Trigonal Ta2CrC2 from first principles

Ta2CrC2 was modelled from Ta2VC2 (R-3m) by replacing V by Cr.

The geometry is from PBEsol (Quantum ESPRESSO, 50 Ry cutoff) under symmetry constraints. Values from the machine-learned potential PET-OMat-S follow a separate relaxation.

Computing times, on virtual CPUs of a shared server
Method | k-points | One run
PBEsol (Quantum ESPRESSO) | 14×14×14 | 9.1 min on 16 CPUs
PET-OMat-S | n/a | under 1 s on 1 CPU
One run is the wall time to compute the 5-atom cell from scratch, at fixed geometry with those k-points, plus any analysis of its bands, orbitals and charges, which differs between methods.

The density of states is a broadened average over interpolated bands, and can be 20% or more from the value at the Fermi level itself. The formation energy's elemental references include diamond-cubic C. The spins were started parallel, and another order may lie lower.

Formation energy (eV/atom): PBEsol gives −0.329, PET-OMat-S gives −0.324
Spin moment per atom (μB): PBEsol gives 0.27
Volume per atom (Å³): PBEsol gives 11.57, PET-OMat-S gives 11.89
Bulk modulus (GPa): PET-OMat-S gives 227
Density of states at E_F (states/eV per atom): PBEsol gives 0.58

It has no band gap in PBEsol, and the states at the Fermi level are mainly Cr d and Ta d.

At 0 K, PET-OMat-S finds no imaginary vibration in a supercell of 40 atoms.

{"space_group": "R-3m (No. 166, hexagonal axes)", "abc_angstrom": [3.093, 3.093, 20.935], "angles": [90, 90, 120], "sites": [["C", "6c", 0, 0, 0.3862], ["Cr", "3a", 0, 0, 0], ["Ta", "6c", 0, 0, 0.2251]]}